Relaxed structures: YTaO4

In YTaO4, every Y atom was replaced by Al, Sc, La or Lu. Each began in the structure of YTaO4, and the atoms and the lattice relaxed within its symmetry.

ScTaO4 (P-4m2), held on the lattice of YTaO4, relaxed in PBE (VASP):
{"group": "P-4m2", "cell": {"a": 3.592, "c": 5.433}, "sites": [["O", "2g", 0, 0.5, 0.1589], ["O", "2g", 0, 0.5, 0.6956], ["Sc", "1c", 0.5, 0.5, 0.5], ["Ta", "1a", 0, 0, 0]]}
